Computed properties of Pd12TeSeS2 (Imm2)

Pd12TeSeS2 was modelled from Pd3S (Cmcm) by making a 1 + 1 superlattice of S and Se (001) planes, then replacing 50% of the Se by Te in an ordered pattern.

The DFT code relaxed the cell in PBEsol, with the DFT code's soft PAW datasets, plane waves to 420 eV, Gaussian smearing of 0.1 eV. A copy was also relaxed with the hybrid HSE06.

Computing times, on virtual CPUs of a shared AMD EPYC server
Method | k-points | One run
PBEsol | 6×6×6 | 3.4 min on 1 CPU
r2SCAN | 6×6×6 | 1.9 min on 2 CPUs
HSE06 | 6×6×6 | 3.1 min on 16 CPUs
One run is the wall time to compute the 16-atom cell from scratch, at fixed geometry with those k-points, plus any analysis of its bands, orbitals and charges, which differs between methods.

A machine-learned potential finds that this structure, once disturbed, distorts and gains at least 23 meV per atom. The formation energy's elemental references include the S8 molecule. HSE06 tends to make a metal's bands too wide and its moments too large, so a GGA is often nearer to measurement. The density of states is a broadened average over interpolated bands, and can be 20% or more from the value at the Fermi level itself.

The crystal is orthorhombic (Imm2). Its primitive cell in extended XYZ format, in Å:
16
Lattice="3.269 4.4826 0 6.2506 -4.5583 0 1.4908 -4.5205 -5.8894" pbc="T T T"
Te 3.663 -1.541 -4.417
Se 5.175 -6.034 -4.417
S 5.87 1.485 -1.397
S 7.361 -3.035 -1.548
Pd 6.334 -4.444 -0.071
Pd 4.778 -0.012 -0.041
Pd 4.843 0.077 -2.874
Pd 6.269 -4.533 -2.904
Pd 3.812 -4.056 -4.417
Pd 8.517 -3.984 -4.417
Pd 2.424 -0.659 -1.516
Pd 7.184 -0.697 -1.429
Pd 4.882 -2.452 -1.516
Pd 3.391 2.069 -1.429
Pd 7.474 -6.727 -4.417
Pd 6.105 -2.225 -4.417

At 0 K, r2SCAN in a DFT program finds no imaginary vibration at the zone centre, though the machine-learned potential MACE-MPA-0 finds it unstable, with imaginary vibration at the zone centre (down to 27i cm⁻¹).

Property | PBEsol | HSE06
Formation energy (eV/atom) | −0.197 | −0.359
Volume per atom (Å³) | 15.80 | 16.44
Density of states within 0.4 eV of E_F (states/eV per atom) | 0.61 | 0.29

It has no band gap in PBEsol, and the states at the Fermi level are mainly Pd d. It has none in HSE06 either.